Relaxed structures: NbRu2Ni

In NbRu2Ni, every Nb atom was replaced by Ti, Mo or W. Each began in the structure of NbRu2Ni, and the atoms and the lattice relaxed within its symmetry.

NbRu2Ni (P4/mmm), relaxed in AM05 (VASP):
{"group": "P4/mmm", "cell": {"a": 3.801, "c": 3.731}, "sites": [["Nb", "1a", 0, 0, 0], ["Ni", "1c", 0.5, 0.5, 0], ["Ru", "2e", 0, 0.5, 0.5]]}

NbRu2Ni (P4/mmm), relaxed in r2SCAN+rVV10 (our DFT code):
{"group": "P4/mmm", "cell": {"a": 3.825, "c": 3.712}, "sites": [["Nb", "1a", 0, 0, 0], ["Ni", "1c", 0.5, 0.5, 0], ["Ru", "2e", 0, 0.5, 0.5]]}

NbRu2Ni (P4/mmm), relaxed in HSE03 (our DFT code):
{"group": "P4/mmm", "cell": {"a": 3.831, "c": 3.682}, "sites": [["Nb", "1a", 0, 0, 0], ["Ni", "1c", 0.5, 0.5, 0], ["Ru", "2e", 0, 0.5, 0.5]]}

NbRu2Ni (P4/mmm), relaxed in HSE06 (our DFT code):
{"group": "P4/mmm", "cell": {"a": 3.828, "c": 3.679}, "sites": [["Nb", "1a", 0, 0, 0], ["Ni", "1c", 0.5, 0.5, 0], ["Ru", "2e", 0, 0.5, 0.5]]}

TiRu2Ni (P4/mmm), relaxed in HSE03 (our DFT code):
{"group": "P4/mmm", "cell": {"a": 3.765, "c": 3.662}, "sites": [["Ni", "1c", 0.5, 0.5, 0], ["Ru", "2e", 0, 0.5, 0.5], ["Ti", "1a", 0, 0, 0]]}

MoRu2Ni (P4/mmm), relaxed in HSE03 (our DFT code):
{"group": "P4/mmm", "cell": {"a": 3.797, "c": 3.616}, "sites": [["Mo", "1a", 0, 0, 0], ["Ni", "1c", 0.5, 0.5, 0], ["Ru", "2e", 0, 0.5, 0.5]]}

WRu2Ni (P4/mmm), relaxed in AM05 (VASP):
{"group": "P4/mmm", "cell": {"a": 3.783, "c": 3.628}, "sites": [["Ni", "1c", 0.5, 0.5, 0], ["Ru", "2e", 0, 0.5, 0.5], ["W", "1a", 0, 0, 0]]}

WRu2Ni (P4/mmm), relaxed in HSE03 (our DFT code):
{"group": "P4/mmm", "cell": {"a": 3.812, "c": 3.619}, "sites": [["Ni", "1c", 0.5, 0.5, 0], ["Ru", "2e", 0, 0.5, 0.5], ["W", "1a", 0, 0, 0]]}

WRu2Ni (P4/mmm), held on the lattice of NbRu2Ni, spin-polarized, relaxed in r2SCAN (our DFT code):
{"group": "P4/mmm", "cell": {"a": 3.836, "c": 3.721}, "sites": [["Ni", "1c", 0.5, 0.5, 0], ["Ru", "2e", 0, 0.5, 0.5], ["W", "1a", 0, 0, 0]]}

WRu2Ni (P4/mmm), held on the lattice of NbRu2Ni, spin-polarized, relaxed in PBEsol (our DFT code):
{"group": "P4/mmm", "cell": {"a": 3.81, "c": 3.716}, "sites": [["Ni", "1c", 0.5, 0.5, 0], ["Ru", "2e", 0, 0.5, 0.5], ["W", "1a", 0, 0, 0]]}

WRu2Ni (P4/mmm), held on the lattice of NbRu2Ni, spin-polarized, relaxed in r2SCAN+rVV10 (our DFT code):
{"group": "P4/mmm", "cell": {"a": 3.825, "c": 3.712}, "sites": [["Ni", "1c", 0.5, 0.5, 0], ["Ru", "2e", 0, 0.5, 0.5], ["W", "1a", 0, 0, 0]]}
